Orthorhombic ZrTaN2 from first principles

ZrTaN2 was modelled from NbN (P63/mmc) by making a 1 + 1 superlattice of Nb and Ta (11-20) planes, then replacing Nb by Zr.

How was it computed?
The geometry is from r2SCAN (our DFT code, 500 eV cutoff) under symmetry constraints. Values from the hybrid HSE06 (our DFT code), PBEsol (our DFT code) and the hybrid HSEsol+SOC (our DFT code) follow a separate relaxation.

Computing times, on virtual CPUs of a shared AMD EPYC server
Method | k-points | One run
r2SCAN (our DFT code) | 13×8×7 | 56 s on 1 CPU
r2SCAN (VASP) | 13×8×7 | not given
PBEsol (our DFT code) | 13×8×7 | 46 s on 1 CPU
LAK (VASP) | 13×8×7 | not given
TM (VASP) | 13×8×7 | not given
HSE06 (our DFT code) | 11×7×6 | 67 s on 4 CPUs
HSEsol+SOC (our DFT code) | 11×7×6 | 2.7 min on 16 CPUs
One run is the wall time to compute the 8-atom cell from scratch, at fixed geometry with those k-points, plus any analysis of its bands, orbitals and charges, which differs between methods.

HSE06 tends to make a metal's bands too wide and its moments too large, so a GGA is often nearer to measurement. HSEsol+SOC tends to make a metal's bands too wide and its moments too large, so a GGA is often nearer to measurement. HSEsol is HSE06's screened hybrid on PBEsol in place of PBE. The density of states is a broadened average over interpolated bands, and can be 20% or more from the value at the Fermi level itself.

What does the calculation predict?
Property | r2SCAN | HSE06 | PBEsol | HSEsol+SOC
Formation energy (eV/atom) | −1.512 | −1.440 | −1.526 | n/a
Volume per atom (Å³) | 11.25 | 11.11 | 11.04 | 10.91
Bulk modulus (GPa) | n/a | 315 | 309 | n/a
Density of states at E_F (states/eV per atom) | 0.40 | 0.29 | 0.40 | 0.28
Shear modulus (GPa) | n/a | 181 | 170 | n/a
Debye temperature from elasticity (K) | n/a | 595 | 577 | n/a
Highest phonon at Γ (cm⁻¹) | n/a | 675 | 669 | n/a

It has no band gap in r2SCAN, and the states at the Fermi level are mainly Ta d and Zr d. It has none in HSE06 or HSEsol+SOC either.

What is known of its stability?
At 0 K, PBEsol finds no imaginary vibration at the zone centre.

Where are the atoms?
The crystal is orthorhombic (Pmma). Its primitive cell in POSCAR format:
ZrTaN2
1.0
0 0 -3.0595
0 -5.3122 0
-5.5394 0 0
N Ta Zr
4 2 2
Direct
0 0 0
0.5 0.5 0
0 0 0.5
0.5 0.5 0.5
0 0.3305 0.25
0 0.6695 0.75
0.5 0.8322 0.25
0.5 0.1678 0.75